Relaxed structures: NbCoSi

A uniaxial stress strained NbCoSi along [111]. Positive strain is tensile. Indices refer to the conventional cell of the ordered crystal (F-43m). The atoms and the rest of the lattice relaxed, so that the only stress is the imposed one.

NbCoSi (F-43m), relaxed in BEEF-vdW (VASP):
{"group": "F-43m", "cell": {"a": 5.63}, "sites": [["Co", "4d", 0.25, 0.25, 0.75], ["Nb", "4a", 0, 0, 0], ["Si", "4b", 0, 0, 0.5]]}

NbCoSi (F-43m), relaxed in rSCAN (VASP):
{"group": "F-43m", "cell": {"a": 5.592}, "sites": [["Co", "4c", 0.25, 0.25, 0.25], ["Nb", "4a", 0, 0, 0], ["Si", "4b", 0, 0, 0.5]]}

NbCoSi (F-43m), +1.5% uniaxial strain along [111], relaxed in r2SCAN (VASP):
{"group": "R3m", "cell": {"a": 3.941, "c": 9.837}, "sites": [["Co", "3a", 0, 0, 0.7503], ["Nb", "3a", 0, 0, 0.9995], ["Si", "3a", 0, 0, 0.5003]]}

NbCoSi (F-43m), +1.5% uniaxial strain along [111], relaxed in PBEsol (VASP):
{"group": "R3m", "cell": {"a": 3.923, "c": 9.793}, "sites": [["Co", "3a", 0, 0, 0.7502], ["Nb", "3a", 0, 0, 0.9994], ["Si", "3a", 0, 0, 0.5004]]}

NbCoSi (F-43m), +1.5% uniaxial strain along [111], relaxed in LDA (GPAW):
{"group": "R3m", "cell": {"a": 3.897, "c": 9.727}, "sites": [["Co", "3a", 0, 0, 0.7502], ["Nb", "3a", 0, 0, 0.9994], ["Si", "3a", 0, 0, 0.5004]]}

NbCoSi (F-43m), +1.5% uniaxial strain along [111], relaxed in BEEF-vdW (VASP):
{"group": "R3m", "cell": {"a": 3.966, "c": 9.898}, "sites": [["Co", "3a", 0, 0, 0.7502], ["Nb", "3a", 0, 0, 0.9993], ["Si", "3a", 0, 0, 0.5004]]}

NbCoSi (F-43m), +1.5% uniaxial strain along [111], relaxed in rSCAN (VASP):
{"group": "R3m", "cell": {"a": 3.938, "c": 9.83}, "sites": [["Co", "3a", 0, 0, 0.2497], ["Nb", "3a", 0, 0, 0.0006], ["Si", "3a", 0, 0, 0.4997]]}

NbCoSi (F-43m), +3% uniaxial strain along [111], relaxed in r2SCAN (VASP):
{"group": "R3m", "cell": {"a": 3.926, "c": 9.982}, "sites": [["Co", "3a", 0, 0, 0.2494], ["Nb", "3a", 0, 0, 0.001], ["Si", "3a", 0, 0, 0.4996]]}

NbCoSi (F-43m), +3% uniaxial strain along [111], relaxed in PBEsol (VASP):
{"group": "R3m", "cell": {"a": 3.908, "c": 9.938}, "sites": [["Co", "3a", 0, 0, 0.7505], ["Nb", "3a", 0, 0, 0.9988], ["Si", "3a", 0, 0, 0.5006]]}

NbCoSi (F-43m), +3% uniaxial strain along [111], relaxed in LDA (GPAW):
{"group": "R3m", "cell": {"a": 3.881, "c": 9.871}, "sites": [["Co", "3a", 0, 0, 0.7504], ["Nb", "3a", 0, 0, 0.9989], ["Si", "3a", 0, 0, 0.5007]]}

NbCoSi (F-43m), +3% uniaxial strain along [111], relaxed in BEEF-vdW (VASP):
{"group": "R3m", "cell": {"a": 3.951, "c": 10.045}, "sites": [["Co", "3a", 0, 0, 0.7505], ["Nb", "3a", 0, 0, 0.9988], ["Si", "3a", 0, 0, 0.5007]]}

NbCoSi (F-43m), +3% uniaxial strain along [111], relaxed in rSCAN (VASP):
{"group": "R3m", "cell": {"a": 3.924, "c": 9.975}, "sites": [["Co", "3a", 0, 0, 0.2494], ["Nb", "3a", 0, 0, 0.001], ["Si", "3a", 0, 0, 0.4996]]}

NbCoSi (F-43m), +4.5% uniaxial strain along [111], relaxed in r2SCAN (VASP):
{"group": "R3m", "cell": {"a": 3.912, "c": 10.127}, "sites": [["Co", "3a", 0, 0, 0.2491], ["Nb", "3a", 0, 0, 0.0013], ["Si", "3a", 0, 0, 0.4996]]}

NbCoSi (F-43m), +4.5% uniaxial strain along [111], relaxed in PBEsol (VASP):
{"group": "R3m", "cell": {"a": 3.893, "c": 10.083}, "sites": [["Co", "3a", 0, 0, 0.7509], ["Nb", "3a", 0, 0, 0.9984], ["Si", "3a", 0, 0, 0.5008]]}

NbCoSi (F-43m), +4.5% uniaxial strain along [111], relaxed in LDA (GPAW):
{"group": "R3m", "cell": {"a": 3.867, "c": 10.015}, "sites": [["Co", "3a", 0, 0, 0.7507], ["Nb", "3a", 0, 0, 0.9985], ["Si", "3a", 0, 0, 0.5008]]}

NbCoSi (F-43m), +4.5% uniaxial strain along [111], relaxed in BEEF-vdW (VASP):
{"group": "R3m", "cell": {"a": 3.936, "c": 10.191}, "sites": [["Co", "3a", 0, 0, 0.2491], ["Nb", "3a", 0, 0, 0.0017], ["Si", "3a", 0, 0, 0.4992]]}

NbCoSi (F-43m), +4.5% uniaxial strain along [111], relaxed in rSCAN (VASP):
{"group": "R3m", "cell": {"a": 3.909, "c": 10.121}, "sites": [["Co", "3a", 0, 0, 0.2491], ["Nb", "3a", 0, 0, 0.0013], ["Si", "3a", 0, 0, 0.4996]]}

NbCoSi (F-43m), +4.5% uniaxial strain along [111], other dimensions held, relaxed in r2SCAN (VASP):
{"group": "R3m", "cell": {"a": 3.956, "c": 10.127}, "sites": [["Co", "3a", 0, 0, 0.2493], ["Nb", "3a", 0, 0, 0.0009], ["Si", "3a", 0, 0, 0.4998]]}

NbCoSi (F-43m), +4.5% uniaxial strain along [111], other dimensions held, relaxed in PBEsol (VASP):
{"group": "R3m", "cell": {"a": 3.939, "c": 10.083}, "sites": [["Co", "3a", 0, 0, 0.2494], ["Nb", "3a", 0, 0, 0.0012], ["Si", "3a", 0, 0, 0.4995]]}

NbCoSi (F-43m), +4.5% uniaxial strain along [111], other dimensions held, relaxed in LDA (GPAW):
{"group": "R3m", "cell": {"a": 3.912, "c": 10.015}, "sites": [["Co", "3a", 0, 0, 0.7505], ["Nb", "3a", 0, 0, 0.9989], ["Si", "3a", 0, 0, 0.5006]]}

NbCoSi (F-43m), +4.5% uniaxial strain along [111], other dimensions held, relaxed in BEEF-vdW (VASP):
{"group": "R3m", "cell": {"a": 3.981, "c": 10.191}, "sites": [["Co", "3a", 0, 0, 0.7507], ["Nb", "3a", 0, 0, 0.9987], ["Si", "3a", 0, 0, 0.5006]]}

NbCoSi (F-43m), +4.5% uniaxial strain along [111], other dimensions held, relaxed in rSCAN (VASP):
{"group": "R3m", "cell": {"a": 3.954, "c": 10.121}, "sites": [["Co", "3a", 0, 0, 0.7507], ["Nb", "3a", 0, 0, 0.9991], ["Si", "3a", 0, 0, 0.5003]]}
